Relaxed structures: Sn3ZnO4

In Sn3ZnO4, one Zn atom in 4 (site 1 of 2) was replaced by Ga, Cd or Sb. All runs used one cell of 32 atoms, in which the atoms and the lattice relaxed.

Sn3ZnO4 (Amm2), relaxed in r2SCAN+D3(BJ):
{"group": "Amm2", "cell": {"a": 3.819, "b": 7.532, "c": 19.029}, "sites": [["O", "2b", 0.5, 0, 0.2566], ["O", "2b", 0.5, 0, 0.51], ["O", "2b", 0.5, 0, 0.7546], ["O", "2b", 0.5, 0, 0.9951], ["O", "4d", 0, 0.2429, 0.5026], ["O", "4d", 0, 0.2453, 0.7531], ["Sn", "2a", 0, 0, 0.5679], ["Sn", "2a", 0, 0, 0.8144], ["Sn", "4e", 0.5, 0.2394, 0.4438], ["Sn", "4e", 0.5, 0.2499, 0.6953], ["Zn", "2a", 0, 0, 0.0262], ["Zn", "2a", 0, 0, 0.2854]]}

Sn3ZnO4 (Amm2), relaxed in r2SCAN+rVV10:
{"group": "Amm2", "cell": {"a": 3.81, "b": 7.535, "c": 18.961}, "sites": [["O", "2b", 0.5, 0, 0.2566], ["O", "2b", 0.5, 0, 0.5099], ["O", "2b", 0.5, 0, 0.754], ["O", "2b", 0.5, 0, 0.9953], ["O", "4d", 0, 0.2431, 0.5029], ["O", "4d", 0, 0.2455, 0.753], ["Sn", "2a", 0, 0, 0.5681], ["Sn", "2a", 0, 0, 0.8142], ["Sn", "4e", 0.5, 0.2398, 0.4437], ["Sn", "4e", 0.5, 0.2495, 0.1948], ["Zn", "2a", 0, 0, 0.0271], ["Zn", "2a", 0, 0, 0.286]]}

Ga substituting for Zn (site 1 of 2) in Sn3ZnO4 (Amm2), 1 in 4, spin-polarized, relaxed in r2SCAN+D3(BJ):
32
Lattice="0 7.5641 0 7.5409 0 0 -3.7705 3.782 -9.4462" pbc="T T T"
O 0 5.691 -9.397
O 0 9.437 -9.397
O 3.77 5.663 -9.338
O -1.905 7.564 -9.305
O 1.905 7.564 -9.305
O 3.77 9.465 -9.338
Zn 0 3.782 -8.88
Ga 3.77 3.782 -8.59
Sn 0 7.564 -8.176
Sn 3.77 7.564 -8.147
Sn -1.877 5.672 -5.808
Sn 1.877 5.672 -5.808
Sn -1.877 9.456 -5.808
Sn 1.877 9.456 -5.808
O 0 1.865 -4.654
O 1.887 3.782 -4.671
O 5.654 3.782 -4.671
O 0 5.699 -4.654
O 3.77 5.716 -4.698
O 1.879 7.564 -4.673
O 5.662 7.564 -4.673
O 3.77 9.412 -4.698
Zn 0 3.782 -4.059
Zn 3.77 3.782 -4.113
Sn 0 7.564 -3.516
Sn 3.77 7.564 -3.539
Sn 1.861 1.933 -1.064
Sn 5.68 1.933 -1.064
Sn 1.861 5.631 -1.064
Sn 5.68 5.631 -1.064
O 1.818 7.564 -0.026
O 5.723 7.564 -0.026

Ga substituting for Zn (site 1 of 2) in Sn3ZnO4 (Amm2), 1 in 4, spin-polarized, relaxed in rVV10:
32
Lattice="0 7.6803 0 7.8263 0 0 -3.9132 3.8401 -9.6824" pbc="T T T"
O -1.977 3.84 -9.65
O 1.977 3.84 -9.65
O 3.913 5.707 -9.579
O -2.011 7.68 -9.551
O 2.011 7.68 -9.551
O 3.913 9.653 -9.579
Zn 0 3.84 -9.147
Ga 3.913 3.84 -8.754
Sn 0 7.68 -8.433
Sn 3.913 7.68 -8.37
Sn -1.956 5.768 -5.937
Sn 1.956 5.768 -5.937
Sn -1.956 9.592 -5.937
Sn 1.956 9.592 -5.937
O 0 1.903 -4.795
O 1.961 3.84 -4.761
O 5.865 3.84 -4.761
O 0 5.778 -4.795
O 3.913 5.796 -4.814
O 1.953 7.68 -4.755
O 5.873 7.68 -4.755
O 3.913 9.565 -4.814
Zn 0 3.84 -4.203
Zn 3.913 3.84 -4.24
Sn 0 7.68 -3.603
Sn 3.913 7.68 -3.614
Sn 1.918 1.95 -1.086
Sn 5.908 1.95 -1.086
Sn 1.918 5.73 -1.086
Sn 5.908 5.73 -1.086
O 3.913 1.967 -0.01
O 3.913 5.713 -0.01

Ga substituting for Zn (site 1 of 2) in Sn3ZnO4 (Amm2), 1 in 4, spin-polarized, relaxed in r2SCAN+rVV10:
32
Lattice="0 7.563 0 7.5281 0 0 -3.7641 3.7815 -9.4087" pbc="T T T"
O 0 5.69 -9.359
O 0 9.436 -9.359
O 3.764 5.663 -9.302
O -1.901 7.563 -9.271
O 1.901 7.563 -9.271
O 3.764 9.463 -9.302
Zn 0 3.782 -8.83
Ga 3.764 3.782 -8.552
Sn 0 7.563 -8.138
Sn 3.764 7.563 -8.111
Sn -1.873 5.667 -5.79
Sn 1.873 5.667 -5.79
Sn -1.873 9.459 -5.79
Sn 1.873 9.459 -5.79
O 3.764 5.715 -4.68
O 1.876 7.563 -4.661
O 5.653 7.563 -4.661
O 3.764 9.411 -4.68
O 0 1.866 -4.633
O 1.884 3.782 -4.65
O 5.644 3.782 -4.65
O 0 5.697 -4.633
Zn 3.764 3.782 -4.083
Zn 0 3.782 -4.028
Sn 0 7.563 -3.501
Sn 3.764 7.563 -3.525
Sn 1.859 1.932 -1.065
Sn 5.669 1.932 -1.065
Sn 1.859 5.631 -1.065
Sn 5.669 5.631 -1.065
O 1.815 7.563 -0.028
O 5.713 7.563 -0.028

Cd substituting for Zn (site 1 of 2) in Sn3ZnO4 (Amm2), 1 in 4, relaxed in r2SCAN+D3(BJ):
32
Lattice="0 7.5302 0 7.6357 0 0 -3.8179 3.7651 -9.4223" pbc="T T T"
O 3.818 5.736 -9.353
O 3.818 9.324 -9.353
O -1.914 7.53 -9.253
O 1.914 7.53 -9.253
Zn 0 3.765 -8.976
Cd 3.818 3.765 -8.255
Sn 0 7.53 -8.205
Sn 3.818 7.53 -8.156
Sn -1.954 5.631 -5.78
Sn 1.954 5.631 -5.78
Sn -1.954 9.429 -5.78
Sn 1.954 9.429 -5.78
O 0 5.695 -4.782
O 0 9.365 -4.782
O 1.943 7.53 -4.691
O 5.692 7.53 -4.691
O 3.818 1.873 -4.616
O 1.894 3.765 -4.581
O 5.741 3.765 -4.581
O 3.818 5.657 -4.616
Zn 0 3.765 -4.082
Zn 3.818 3.765 -3.991
Sn 0 7.53 -3.575
Sn 3.818 7.53 -3.485
Sn 1.863 1.926 -1.058
Sn 5.773 1.926 -1.058
Sn 1.863 5.604 -1.058
Sn 5.773 5.604 -1.058
O 1.935 7.53 -0.056
O 5.701 7.53 -0.056
O 3.818 1.966 -0.006
O 3.818 5.564 -0.006

Cd substituting for Zn (site 1 of 2) in Sn3ZnO4 (Amm2), 1 in 4, relaxed in rVV10:
32
Lattice="0 7.6866 0 7.8967 0 0 -3.9484 3.8433 -9.6409" pbc="T T T"
O -1.926 3.843 -9.64
O 1.926 3.843 -9.64
O 3.948 5.848 -9.593
O 3.948 9.525 -9.593
O -1.983 7.687 -9.484
O 1.983 7.687 -9.484
Zn 0 3.843 -9.165
Cd 3.948 3.843 -8.536
Sn 0 7.687 -8.412
Sn 3.948 7.687 -8.366
Sn -2.013 5.759 -5.901
Sn 2.013 5.759 -5.901
Sn -2.013 9.614 -5.901
Sn 2.013 9.614 -5.901
O 0 5.818 -4.888
O 0 9.555 -4.888
O 2.021 7.687 -4.766
O 5.876 7.687 -4.766
O 3.948 1.936 -4.724
O 1.944 3.843 -4.673
O 5.953 3.843 -4.673
O 3.948 5.75 -4.724
Zn 0 3.843 -4.218
Zn 3.948 3.843 -4.121
Sn 0 7.687 -3.646
Sn 3.948 7.687 -3.56
Sn 1.937 1.964 -1.08
Sn 5.96 1.964 -1.08
Sn 1.937 5.722 -1.08
Sn 5.96 5.722 -1.08
O 3.948 2.004 -0.027
O 3.948 5.682 -0.027

Cd substituting for Zn (site 1 of 2) in Sn3ZnO4 (Amm2), 1 in 4, relaxed in r2SCAN+rVV10:
32
Lattice="0 7.5315 0 7.6218 0 0 -3.8109 3.7657 -9.3922" pbc="T T T"
O 3.811 5.739 -9.326
O 3.811 9.324 -9.326
O -1.909 7.531 -9.224
O 1.909 7.531 -9.224
Zn 0 3.766 -8.938
Cd 3.811 3.766 -8.225
Sn 0 7.531 -8.172
Sn 3.811 7.531 -8.127
Sn -1.95 5.63 -5.766
Sn 1.95 5.63 -5.766
Sn -1.95 9.433 -5.766
Sn 1.95 9.433 -5.766
O 0 5.695 -4.764
O 0 9.368 -4.764
O 1.939 7.531 -4.68
O 5.683 7.531 -4.68
O 3.811 1.873 -4.602
O 1.892 3.766 -4.566
O 5.73 3.766 -4.566
O 3.811 5.658 -4.602
Zn 0 3.766 -4.056
Zn 3.811 3.766 -3.969
Sn 0 7.531 -3.561
Sn 3.811 7.531 -3.473
Sn 1.861 1.927 -1.06
Sn 5.761 1.927 -1.06
Sn 1.861 5.604 -1.06
Sn 5.761 5.604 -1.06
O 1.93 7.531 -0.062
O 5.692 7.531 -0.062
O 3.811 1.965 -0.001
O 3.811 5.567 -0.001

Sb substituting for Zn (site 1 of 2) in Sn3ZnO4 (Amm2), 1 in 4, relaxed in r2SCAN+D3(BJ):
32
Lattice="0 7.5923 0 7.4433 0 0 -3.7217 3.7962 -9.3388" pbc="T T T"
O 0 5.674 -9.313
O 3.722 5.701 -9.265
O -1.865 7.592 -9.255
O 1.865 7.592 -9.255
O 0 9.511 -9.313
O 3.722 9.484 -9.265
Zn 0 3.796 -8.815
Sb 3.722 3.796 -8.364
Sn 0 7.592 -8.087
Sn 3.722 7.592 -8.057
Sn -1.838 5.646 -5.701
Sn 1.838 5.646 -5.701
Sn -1.838 9.539 -5.701
Sn 1.838 9.539 -5.701
O 0 1.877 -4.563
O 1.863 3.796 -4.557
O 5.58 3.796 -4.557
O 0 5.715 -4.563
O 3.722 5.728 -4.617
O 1.851 7.592 -4.643
O 5.592 7.592 -4.643
O 3.722 9.457 -4.617
Zn 3.722 3.796 -3.826
Zn 0 3.796 -3.737
Sn 0 7.592 -3.464
Sn 3.722 7.592 -3.499
Sn 1.864 2.01 -1.186
Sn 5.579 2.01 -1.186
Sn 1.864 5.583 -1.186
Sn 5.579 5.583 -1.186
O 1.74 7.592 -0.138
O 5.704 7.592 -0.138

Sb substituting for Zn (site 1 of 2) in Sn3ZnO4 (Amm2), 1 in 4, relaxed in rVV10:
32
Lattice="0 7.8396 0 7.6199 0 0 -3.8099 3.9198 -9.6001" pbc="T T T"
O 0 5.822 -9.548
O 3.81 5.896 -9.499
O -1.888 7.84 -9.517
O 1.888 7.84 -9.517
O 3.81 9.783 -9.499
O 0 9.858 -9.548
Zn 0 3.92 -9.071
Sb 3.81 3.92 -8.608
Sn 0 7.84 -8.312
Sn 3.81 7.84 -8.286
Sn -1.887 5.852 -5.858
Sn 1.887 5.852 -5.858
Sn -1.887 9.827 -5.858
Sn 1.887 9.827 -5.858
O 1.896 7.84 -4.767
O 5.723 7.84 -4.767
O 0 1.949 -4.685
O 3.81 1.938 -4.719
O 1.907 3.92 -4.725
O 5.713 3.92 -4.725
O 0 5.89 -4.685
O 3.81 5.902 -4.719
Zn 3.81 3.92 -4.029
Zn 0 3.92 -3.946
Sn 0 7.84 -3.559
Sn 3.81 7.84 -3.584
Sn 1.905 2.071 -1.191
Sn 5.715 2.071 -1.191
Sn 1.905 5.769 -1.191
Sn 5.715 5.769 -1.191
O 1.759 7.84 -0.149
O 5.861 7.84 -0.149

Sb substituting for Zn (site 1 of 2) in Sn3ZnO4 (Amm2), 1 in 4, relaxed in r2SCAN+rVV10:
32
Lattice="0 7.5899 0 7.4365 0 0 -3.7182 3.7949 -9.3184" pbc="T T T"
O 0 5.673 -9.291
O 0 9.507 -9.291
O 3.718 5.699 -9.244
O -1.864 7.59 -9.235
O 1.864 7.59 -9.235
O 3.718 9.481 -9.244
Zn 0 3.795 -8.781
Sb 3.718 3.795 -8.34
Sn 0 7.59 -8.067
Sn 3.718 7.59 -8.036
Sn -1.836 5.642 -5.693
Sn 1.836 5.642 -5.693
Sn -1.836 9.538 -5.693
Sn 1.836 9.538 -5.693
O 0 1.878 -4.553
O 0 5.712 -4.553
O 3.718 5.727 -4.611
O -1.848 7.59 -4.638
O 1.848 7.59 -4.638
O 3.718 9.453 -4.611
O 1.863 3.795 -4.548
O 5.574 3.795 -4.548
Zn 3.718 3.795 -3.805
Zn 0 3.795 -3.731
Sn 0 7.59 -3.455
Sn 3.718 7.59 -3.493
Sn 1.864 2.007 -1.185
Sn 5.572 2.007 -1.185
Sn 1.864 5.582 -1.185
Sn 5.572 5.582 -1.185
O 1.74 7.59 -0.136
O 5.696 7.59 -0.136
